ScAgSeTe (R-3m)

ScAgSeTe was built from YAgSeTe (R-3m) by replacing Y by Sc.

How was it computed?
r2SCAN: meta-GGA DFT (our DFT code), gave the structure
HSE06: hybrid DFT (our DFT code), relaxed for itself
PBEsol: plane-wave DFT (our DFT code), relaxed for itself
PET-OMat-S: machine-learned potential, relaxed for itself

Computing times, on virtual CPUs of a shared AMD EPYC server
Method | k-points | One run
r2SCAN (our DFT code) | 9×9×9 | 2.1 min on 1 CPU
r2SCAN (VASP) | 9×9×9 | not given
PBEsol (our DFT code) | 9×9×9 | 81 s on 1 CPU
HSE06 (our DFT code) | 9×9×9 | 40 s on 16 CPUs
PET-OMat-S | n/a | under 1 s on 1 CPU
One run is the wall time to compute the 8-atom cell from scratch, at fixed geometry with those k-points, plus any analysis of its bands, orbitals and charges, which differs between methods.

Spin-orbit coupling is left out of the properties listed below, though the crystal holds Te.

Where are the atoms?
The crystal is trigonal (R-3m). Its primitive cell in POSCAR format:
ScAgSeTe
1.0
-2.2161 3.8384 0
2.2161 3.8384 0
2.2161 -1.2795 -11.6869
Se Sc Ag Te
2 2 2 2
Direct
0.392 0.304 0.0881
0.608 0.696 0.9119
0.23 0.385 0.8451
0.77 0.615 0.1549
0.6254 0.1873 0.4381
0.3746 0.8127 0.5619
0.7881 0.106 0.6821
0.2119 0.894 0.3179

Sc has 4 Se at 2.68 to 2.84 and 3 Te at 3.19 Å.

What does the calculation predict?
Property | r2SCAN | HSE06 | PBEsol | PET-OMat-S
Band gap (eV) | 1.20 | 1.77 | 0.96 | n/a
Formation energy (eV/atom) | −1.042 | −1.067 | −0.882 | −0.890
Volume per atom (Å³) | 24.85 | 24.82 | 23.81 | 25.09
Bulk modulus (GPa) | n/a | n/a | n/a | 55
Harmonic-mean electron mass (m_e) | 0.799 | n/a | n/a | n/a
Harmonic-mean hole mass (m_e) | 0.72 | 0.69 | 0.68 | n/a
Highest TO phonon at Γ (cm⁻¹) | n/a | n/a | 223 | 212

In r2SCAN the gap is indirect; the valence edge is mainly Te p and Se p; the conduction edge is mainly Sc d.

What is known of its stability?
At 0 K, PBEsol finds no imaginary vibration at the zone centre.